Relaxed structures from a DFT study of interstitial B in TeO2 (P41212)

They can include metastable forms and reference structures, such as a clean host or a free molecule. Learned potentials proposed many of the starting structures, and made any amorphous part.

A periodic cell (BO32Te16, charge +1), relaxed in DD-RSH-CAM:
49
Lattice="-9.6885 0 0 0 -9.6885 0 -4.8443 -4.8443 7.7035" pbc="T T T"
Te -4.686 -9.365 0.01
Te -9.404 -4.684 0.026
Te -4.726 -4.749 0.037
B -8.154 -9.526 0.189
O -7.94 -6.009 0.527
O -3.13 -6.012 0.539
O -7.788 -1.17 0.506
O -3.491 -1.286 0.631
O -8.446 -8.646 1.218
O -8.902 -3.518 1.361
O -4.066 -8.426 1.479
O -4.191 -3.7 1.471
Te -7.394 -7.142 1.922
Te -2.623 -7.006 2.015
Te -2.721 -2.253 1.988
Te -7.381 -2.231 2.002
O -11.111 -10.349 2.368
O -6.157 -10.337 2.542
O -11.056 -5.443 2.515
O -6.192 -5.373 2.575
O -8.708 -6.736 3.141
O -8.612 -11.356 3.255
O -3.805 -6.416 3.327
O -3.804 -11.459 3.41
Te -9.949 -9.815 3.721
Te -9.828 -5.06 3.847
Te -4.972 -4.775 3.762
Te -5.017 -9.841 3.905
O -11.485 -8.484 4.315
O -6.642 -3.48 4.263
O -6.56 -8.483 4.406
O -11.215 -3.686 4.463
O -10.418 -10.845 5.159
O -10.301 -6.198 5.223
O -5.607 -10.872 5.326
O -5.499 -5.742 5.34
Te -7.147 -12.18 5.729
Te -7.272 -7.599 5.847
Te -11.882 -7.434 5.787
Te -11.809 -12.329 5.873
O -13.192 -8.984 6.321
O -8.358 -9.092 6.374
O -8.298 -4.115 6.373
O -12.53 -4.297 6.651
O -5.826 -12.923 6.87
O -10.731 -8.039 7.112
O -5.967 -7.899 7.123
O -10.482 -12.472 7.184
Te -5.665 -5.132 7.218

A periodic cell (BO32Te16, net moment 1 μB), relaxed in DD-RSH-CAM:
49
Lattice="-9.6885 0 0 0 -9.6885 0 -4.8443 -4.8443 7.7035" pbc="T T T"
B -8.006 -9.547 0.261
Te -1.108 -9.236 0.333
O -3.078 -6.116 0.525
O -7.938 -6.037 0.486
O -7.917 -1.214 0.507
O -3.292 -1.267 0.619
O -8.241 -8.673 1.274
O -4.115 -3.707 1.427
O -8.929 -3.568 1.389
O -4.162 -8.48 1.491
Te -7.267 -7.014 1.921
Te -2.69 -7.096 2.045
Te -2.72 -2.356 1.998
Te -7.416 -2.285 1.999
O -6.161 -10.345 2.448
O -11.103 -10.4 2.515
O -11.021 -5.51 2.488
O -6.295 -5.238 2.477
O -8.624 -6.693 3.141
O -8.61 -11.362 3.259
O -3.976 -6.392 3.268
O -3.848 -11.494 3.352
Te -9.92 -9.837 3.835
Te -5.024 -9.793 3.783
Te -9.811 -5.1 3.813
Te -5.114 -4.889 3.854
O -6.783 -3.425 4.162
O -6.507 -8.417 4.324
O -11.444 -8.556 4.406
O -11.285 -3.746 4.462
O -10.388 -10.92 5.233
O -5.673 -10.774 5.204
O -10.281 -6.226 5.204
O -5.748 -5.947 5.231
Te -7.131 -12.089 5.643
Te -11.87 -7.449 5.821
Te -7.051 -7.412 5.783
Te -11.856 -12.4 5.877
O -8.321 -9.064 6.333
O -13.175 -8.975 6.33
O -8.226 -4.127 6.427
O -5.671 -12.818 6.552
O -12.607 -4.365 6.674
O -5.905 -7.981 7.114
O -10.521 -12.599 7.174
O -10.732 -8.026 7.159
Te -9.499 -14.283 7.678
Te -9.473 -9.59 7.663
Te -14.296 -9.507 7.693

A periodic cell (BO32Te16, charge -1), relaxed in DD-RSH-CAM:
49
Lattice="-9.6885 0 0 0 -9.6885 0 -4.8443 -4.8443 7.7035" pbc="T T T"
B -8.047 -9.535 0.014
Te -4.644 -4.747 0.056
O -8.092 -6.29 0.343
Te -0.873 -9.185 0.455
O -7.82 -1.15 0.456
O -3.081 -6.022 0.631
O -3.142 -1.217 0.586
O -8.806 -3.572 1.27
O -4.061 -3.604 1.422
O -4.182 -8.43 1.483
Te -7.744 -7.696 1.509
O -9.659 -8.064 1.755
Te -7.362 -2.268 1.937
Te -2.642 -2.331 1.979
Te -2.597 -7.04 2.101
O -6.149 -10.277 2.407
O -5.981 -5.348 2.356
O -10.969 -10.33 2.549
O -10.927 -5.609 2.528
O -8.534 -11.361 3.204
O -3.785 -11.407 3.284
O -3.723 -6.455 3.45
O -8.543 -6.666 3.608
Te -5.02 -9.749 3.77
Te -5.054 -4.936 3.828
Te -9.855 -9.785 3.935
Te -9.666 -5.235 3.874
O -6.7 -3.53 4.226
O -6.544 -8.53 4.35
O -11.361 -3.599 4.274
O -11.33 -8.477 4.43
O -5.605 -10.851 5.136
O -5.733 -6.025 5.2
O -10.374 -10.916 5.272
O -10.433 -6.064 5.379
Te -11.884 -12.374 5.743
Te -7.07 -12.144 5.664
Te -7.068 -7.403 5.711
Te -11.873 -7.405 5.85
O -13.169 -9.077 6.261
O -8.379 -9.07 6.382
O -12.712 -4.422 6.423
O -8.148 -4.099 6.457
O -5.608 -12.712 6.708
O -5.872 -7.981 7.048
O -10.602 -12.715 7.103
O -10.8 -8.01 7.227
Te -14.321 -9.501 7.619
Te -9.44 -14.283 7.701

A periodic cell (BO32Te16, charge -2, net moment 1 μB), relaxed in DD-RSH-CAM:
49
Lattice="-9.6885 0 0 0 -9.6885 0 -4.8443 -4.8443 7.7035" pbc="T T T"
Te -4.581 -4.724 0.095
Te -0.743 -9.064 0.364
O -8.285 -6.405 0.446
O -7.879 -1.129 0.441
O -2.968 -5.988 0.655
O -3.208 -1.124 0.662
O -8.82 -3.589 1.282
O -4.17 -8.345 1.43
Te -7.665 -7.788 1.536
O -4.016 -3.586 1.462
Te -7.421 -2.259 1.917
Te -2.613 -2.205 2.036
Te -2.539 -7.076 2.09
O -9.371 -8.406 2.15
O -5.931 -5.377 2.257
O -6.182 -10.238 2.421
O -11.094 -10.258 2.639
O -10.738 -5.766 2.554
O -8.622 -11.324 3.146
O -3.826 -11.386 3.332
O -3.65 -6.34 3.419
Te -5.023 -4.932 3.737
Te -5.073 -9.738 3.803
O -8.395 -6.586 3.949
Te -9.877 -9.751 3.958
Te -9.641 -5.231 3.975
O -6.892 -3.505 4.003
O -11.415 -3.55 4.221
O -6.593 -8.516 4.365
O -11.334 -8.411 4.453
O -5.695 -10.856 5.132
O -5.705 -6.045 5.08
O -10.466 -10.916 5.278
O -10.514 -6.015 5.437
Te -7.134 -12.242 5.549
Te -11.899 -12.337 5.729
Te -7.063 -7.327 5.698
Te -11.901 -7.409 5.902
O -5.631 -13.057 6.269
O -13.125 -9.162 6.304
O -8.337 -9.023 6.426
O -12.659 -4.421 6.388
O -8.222 -4.18 6.387
O -10.567 -12.685 7.044
O -5.761 -7.968 6.979
O -10.795 -8.011 7.25
Te -14.369 -9.492 7.617
B -12.929 -14.342 7.684
Te -9.491 -14.257 7.702

A periodic cell (BO32Te16, charge -3), relaxed in DD-RSH-CAM:
49
Lattice="-9.6885 0 0 0 -9.6885 0 -4.8443 -4.8443 7.7035" pbc="T T T"
Te -4.732 -9.231 0.069
Te -4.689 -4.648 0.105
B -8.229 -9.444 0.289
O -7.907 -1.179 0.541
O -2.925 -5.814 0.582
O -3.44 -1.03 0.687
O -8.795 -3.636 1.274
O -8.542 -8.635 1.369
O -3.976 -8.198 1.399
O -4.043 -3.475 1.37
Te -7.35 -7.06 1.75
Te -2.443 -6.981 1.938
Te -7.462 -2.277 1.985
Te -2.681 -2.062 1.984
O -5.87 -5.147 2.116
O -6.178 -10.422 2.497
O -11.212 -10.139 2.541
O -10.751 -5.638 2.646
O -8.708 -11.401 3.227
O -3.542 -6.354 3.29
O -3.807 -11.378 3.389
Te -9.944 -9.681 3.795
Te -5.067 -5.068 3.776
Te -5.209 -9.823 3.939
Te -9.772 -5.113 4.133
O -8.726 -7.014 4.284
O -5.935 -6.598 4.279
O -6.737 -3.689 4.333
O -11.376 -8.276 4.378
O -6.894 -8.907 4.468
O -11.062 -3.668 4.494
O -10.506 -10.674 5.211
O -5.625 -11.042 5.276
Te -7.413 -7.46 5.551
O -10.607 -5.96 5.583
Te -7.251 -12.307 5.733
Te -11.998 -7.392 5.88
Te -11.784 -12.229 5.963
O -13.231 -9.069 6.175
O -8.585 -8.878 6.319
O -8.309 -4.273 6.36
O -10.16 -12.392 6.9
O -12.235 -13.836 6.979
O -6.058 -12.844 7.073
O -5.884 -8.211 7.107
Te -5.47 -5.077 7.06
O -10.963 -8.036 7.279
Te -14.366 -9.497 7.595
O -12.379 -11.183 7.682
